Relaxed structures: TiHfCN

The amount of O in TiHfCN was varied, by putting it in place of one N atom in cells of 28 and 16 atoms. In each cell the atoms and the lattice relaxed.

O substituting for N in TiHfCN (R3m), 14.3% O, relaxed in r2SCAN (VASP):
{"group": "R3", "cell": {"a": 8.323, "c": 15.38}, "sites": [["C", "3a", 0, 0, 0.4962], ["C", "9b", 0.0477, 0.8101, 0.1625], ["C", "9b", 0.1428, 0.4285, 0.4968], ["Hf", "3a", 0, 0, 0.2494], ["Hf", "9b", 0.047, 0.8059, 0.9141], ["Hf", "9b", 0.1427, 0.4291, 0.2502], ["N", "9b", 0.0487, 0.8089, 0.6691], ["N", "9b", 0.1416, 0.4268, 0.0026], ["O", "3a", 0, 0, 0.9999], ["Ti", "3a", 0, 0, 0.7511], ["Ti", "9b", 0.0453, 0.8079, 0.4184], ["Ti", "9b", 0.1332, 0.4198, 0.7541]]}

O substituting for N in TiHfCN (R3m), 14.3% O, relaxed in PBEsol (VASP):
{"group": "R3", "cell": {"a": 8.269, "c": 15.267}, "sites": [["C", "3a", 0, 0, 0.5042], ["C", "9b", 0.0476, 0.2381, 0.1704], ["C", "9b", 0.1434, 0.7143, 0.5046], ["Hf", "3a", 0, 0, 0.7504], ["Hf", "9b", 0.0471, 0.2377, 0.4163], ["Hf", "9b", 0.1395, 0.7138, 0.7521], ["N", "9b", 0.048, 0.2396, 0.6634], ["N", "9b", 0.1423, 0.7152, 0.9969], ["O", "3a", 0, 0, 0.9992], ["Ti", "3a", 0, 0, 0.2493], ["Ti", "9b", 0.0473, 0.2466, 0.9131], ["Ti", "9b", 0.1414, 0.7121, 0.2487]]}

O substituting for N in TiHfCN (R3m), 25% O, relaxed in r2SCAN (VASP):
{"group": "R3m", "cell": {"a": 6.294, "c": 15.387}, "sites": [["C", "3a", 0, 0, 0.5027], ["C", "9b", 0.1669, 0.3338, 0.8373], ["Hf", "3a", 0, 0, 0.7513], ["Hf", "9b", 0.1687, 0.3373, 0.0852], ["N", "9b", 0.1673, 0.3346, 0.3308], ["O", "3a", 0, 0, 0.9996], ["Ti", "3a", 0, 0, 0.248], ["Ti", "9b", 0.0118, 0.5059, 0.2461]]}

O substituting for N in TiHfCN (R3m), 25% O, relaxed in PBEsol (VASP):
{"group": "R3m", "cell": {"a": 6.253, "c": 15.27}, "sites": [["C", "3a", 0, 0, 0.5032], ["C", "9b", 0.1668, 0.3337, 0.8378], ["Hf", "3a", 0, 0, 0.751], ["Hf", "9b", 0.1685, 0.337, 0.0848], ["N", "9b", 0.1672, 0.3345, 0.3302], ["O", "3a", 0, 0, 0.9988], ["Ti", "3a", 0, 0, 0.2485], ["Ti", "9b", 0.0113, 0.5056, 0.2467]]}
